Relaxed structures: La3Y3Zn3Mg2Al

In La3Y3Zn3Mg2Al, every Zn atom was replaced by Li, In or Hg. Each began in the structure of La3Y3Zn3Mg2Al, and the atoms and the lattice relaxed within its symmetry.

La3Y3Zn3Mg2Al (Imm2), relaxed in r2SCAN+SOC:
{"group": "Imm2", "cell": {"a": 5.285, "b": 15.966, "c": 7.501}, "sites": [["Al", "2b", 0, 0.5, 0.7472], ["La", "2a", 0, 0, 0.0106], ["La", "4d", 0, 0.3391, 0.9935], ["Mg", "4d", 0, 0.1682, 0.7511], ["Y", "2a", 0, 0, 0.4893], ["Y", "4d", 0, 0.3367, 0.5066], ["Zn", "2b", 0, 0.5, 0.2551], ["Zn", "4d", 0, 0.18, 0.2477]]}

La3Y3Zn3Mg2Al (Imm2), relaxed in HSEsol:
{"group": "Imm2", "cell": {"a": 5.245, "b": 15.813, "c": 7.459}, "sites": [["Al", "2b", 0, 0.5, 0.7468], ["La", "2a", 0, 0, 0.0105], ["La", "4d", 0, 0.3388, 0.9939], ["Mg", "4d", 0, 0.1679, 0.7515], ["Y", "2a", 0, 0, 0.4893], ["Y", "4d", 0, 0.3362, 0.5061], ["Zn", "2b", 0, 0.5, 0.2548], ["Zn", "4d", 0, 0.1776, 0.2478]]}

La3Y3Li3Mg2Al (Imm2), relaxed in PBEsol:
{"group": "Imm2", "cell": {"a": 5.325, "b": 15.989, "c": 7.575}, "sites": [["Al", "2a", 0, 0, 0.2498], ["La", "2b", 0, 0.5, 0.988], ["La", "4d", 0, 0.1626, 0.0068], ["Li", "2a", 0, 0, 0.7518], ["Li", "4d", 0, 0.3278, 0.7494], ["Mg", "4d", 0, 0.3341, 0.2499], ["Y", "2b", 0, 0.5, 0.5146], ["Y", "4d", 0, 0.1615, 0.4918]]}

La3Y3Li3Mg2Al (Imm2), relaxed in HSEsol:
{"group": "Imm2", "cell": {"a": 5.363, "b": 16.104, "c": 7.651}, "sites": [["Al", "2b", 0, 0.5, 0.751], ["La", "2a", 0, 0, 0.0125], ["La", "4d", 0, 0.337, 0.993], ["Li", "2b", 0, 0.5, 0.2467], ["Li", "4d", 0, 0.1719, 0.251], ["Mg", "4d", 0, 0.1659, 0.7499], ["Y", "2a", 0, 0, 0.4845], ["Y", "4d", 0, 0.3387, 0.5086]]}

La3Y3Li3Mg2Al (Imm2), relaxed in HSE06:
{"group": "Imm2", "cell": {"a": 5.413, "b": 16.258, "c": 7.723}, "sites": [["Al", "2b", 0, 0.5, 0.7507], ["La", "2a", 0, 0, 0.0117], ["La", "4d", 0, 0.3371, 0.9935], ["Li", "2b", 0, 0.5, 0.247], ["Li", "4d", 0, 0.1721, 0.251], ["Mg", "4d", 0, 0.1661, 0.7499], ["Y", "2a", 0, 0, 0.4849], ["Y", "4d", 0, 0.3385, 0.5085]]}

La3Y3In3Mg2Al (Imm2), relaxed in PBEsol:
{"group": "Imm2", "cell": {"a": 5.352, "b": 16.124, "c": 7.551}, "sites": [["Al", "2a", 0, 0, 0.2536], ["In", "2a", 0, 0, 0.743], ["In", "4d", 0, 0.322, 0.7535], ["La", "2b", 0, 0.5, 0.9862], ["La", "4d", 0, 0.1587, 0.0077], ["Mg", "4d", 0, 0.3322, 0.2481], ["Y", "2b", 0, 0.5, 0.5126], ["Y", "4d", 0, 0.1632, 0.493]]}

La3Y3In3Mg2Al (Imm2), relaxed in HSEsol:
{"group": "Imm2", "cell": {"a": 5.363, "b": 16.175, "c": 7.573}, "sites": [["Al", "2b", 0, 0.5, 0.7444], ["In", "2b", 0, 0.5, 0.2595], ["In", "4d", 0, 0.1789, 0.2451], ["La", "2a", 0, 0, 0.0141], ["La", "4d", 0, 0.3426, 0.9922], ["Mg", "4d", 0, 0.1683, 0.7533], ["Y", "2a", 0, 0, 0.4871], ["Y", "4d", 0, 0.3359, 0.5069]]}

La3Y3In3Mg2Al (Imm2), relaxed in HSE06:
{"group": "Imm2", "cell": {"a": 5.416, "b": 16.337, "c": 7.652}, "sites": [["Al", "2b", 0, 0.5, 0.7447], ["In", "2b", 0, 0.5, 0.2592], ["In", "4d", 0, 0.1791, 0.2451], ["La", "2a", 0, 0, 0.0143], ["La", "4d", 0, 0.3426, 0.9921], ["Mg", "4d", 0, 0.1683, 0.7532], ["Y", "2a", 0, 0, 0.487], ["Y", "4d", 0, 0.3362, 0.507]]}

La3Y3Hg3Mg2Al (Imm2), relaxed in PBEsol:
{"group": "Imm2", "cell": {"a": 5.282, "b": 16.226, "c": 7.501}, "sites": [["Al", "2b", 0, 0.5, 0.7429], ["Hg", "2b", 0, 0.5, 0.2662], ["Hg", "4d", 0, 0.1898, 0.2405], ["La", "2a", 0, 0, 0.0209], ["La", "4d", 0, 0.3455, 0.9856], ["Mg", "4d", 0, 0.1691, 0.7539], ["Y", "2a", 0, 0, 0.4912], ["Y", "4d", 0, 0.3366, 0.5094]]}

La3Y3Hg3Mg2Al (Imm2), relaxed in r2SCAN+SOC:
{"group": "Imm2", "cell": {"a": 5.325, "b": 16.528, "c": 7.585}, "sites": [["Al", "2b", 0, 0.5, 0.7443], ["Hg", "2b", 0, 0.5, 0.2669], ["Hg", "4d", 0, 0.1937, 0.2365], ["La", "2a", 0, 0, 0.0232], ["La", "4d", 0, 0.3461, 0.9836], ["Mg", "4d", 0, 0.1704, 0.7544], ["Y", "2a", 0, 0, 0.4996], ["Y", "4d", 0, 0.3363, 0.5085]]}

La3Y3Hg3Mg2Al (Imm2), relaxed in HSEsol:
{"group": "Imm2", "cell": {"a": 5.308, "b": 16.328, "c": 7.535}, "sites": [["Al", "2b", 0, 0.5, 0.743], ["Hg", "2b", 0, 0.5, 0.2672], ["Hg", "4d", 0, 0.1906, 0.2377], ["La", "2a", 0, 0, 0.0206], ["La", "4d", 0, 0.3451, 0.9863], ["Mg", "4d", 0, 0.1698, 0.7549], ["Y", "2a", 0, 0, 0.4962], ["Y", "4d", 0, 0.3351, 0.5076]]}

La3Y3Hg3Mg2Al (Imm2), relaxed in HSE06:
{"group": "Imm2", "cell": {"a": 5.362, "b": 16.491, "c": 7.626}, "sites": [["Al", "2b", 0, 0.5, 0.7442], ["Hg", "2b", 0, 0.5, 0.2658], ["Hg", "4d", 0, 0.1906, 0.238], ["La", "2a", 0, 0, 0.0206], ["La", "4d", 0, 0.3445, 0.9865], ["Mg", "4d", 0, 0.1696, 0.7544], ["Y", "2a", 0, 0, 0.4966], ["Y", "4d", 0, 0.3352, 0.5074]]}

La3Y3Li3Mg2Al (Imm2), held on the lattice of La3Y3Zn3Mg2Al, relaxed in r2SCAN:
{"group": "Imm2", "cell": {"a": 5.283, "b": 15.965, "c": 7.508}, "sites": [["Al", "2a", 0, 0, 0.2483], ["La", "2b", 0, 0.5, 0.9904], ["La", "4d", 0, 0.1635, 0.0058], ["Li", "2a", 0, 0, 0.7545], ["Li", "4d", 0, 0.3275, 0.7486], ["Mg", "4d", 0, 0.3338, 0.2502], ["Y", "2b", 0, 0.5, 0.5137], ["Y", "4d", 0, 0.1613, 0.492]]}

La3Y3Li3Mg2Al (Imm2), held on the lattice of La3Y3Zn3Mg2Al, relaxed in PBEsol:
{"group": "Imm2", "cell": {"a": 5.21, "b": 15.696, "c": 7.382}, "sites": [["Al", "2a", 0, 0, 0.2494], ["La", "2b", 0, 0.5, 0.9896], ["La", "4d", 0, 0.1632, 0.0062], ["Li", "2a", 0, 0, 0.7524], ["Li", "4d", 0, 0.3284, 0.7492], ["Mg", "4d", 0, 0.334, 0.25], ["Y", "2b", 0, 0.5, 0.5128], ["Y", "4d", 0, 0.1618, 0.4925]]}

La3Y3Li3Mg2Al (Imm2), held on the lattice of La3Y3Zn3Mg2Al, relaxed in HSEsol:
{"group": "Imm2", "cell": {"a": 5.244, "b": 15.809, "c": 7.462}, "sites": [["Al", "2b", 0, 0.5, 0.7515], ["La", "2a", 0, 0, 0.0106], ["La", "4d", 0, 0.3365, 0.9938], ["Li", "2b", 0, 0.5, 0.246], ["Li", "4d", 0, 0.1713, 0.251], ["Mg", "4d", 0, 0.166, 0.75], ["Y", "2a", 0, 0, 0.4867], ["Y", "4d", 0, 0.3384, 0.5077]]}

La3Y3Li3Mg2Al (Imm2), held on the lattice of La3Y3Zn3Mg2Al, relaxed in HSE06:
{"group": "Imm2", "cell": {"a": 5.304, "b": 16.006, "c": 7.542}, "sites": [["Al", "2b", 0, 0.5, 0.7514], ["La", "2a", 0, 0, 0.0099], ["La", "4d", 0, 0.3366, 0.9942], ["Li", "2b", 0, 0.5, 0.2462], ["Li", "4d", 0, 0.1715, 0.2509], ["Mg", "4d", 0, 0.1662, 0.7501], ["Y", "2a", 0, 0, 0.487], ["Y", "4d", 0, 0.3383, 0.5076]]}
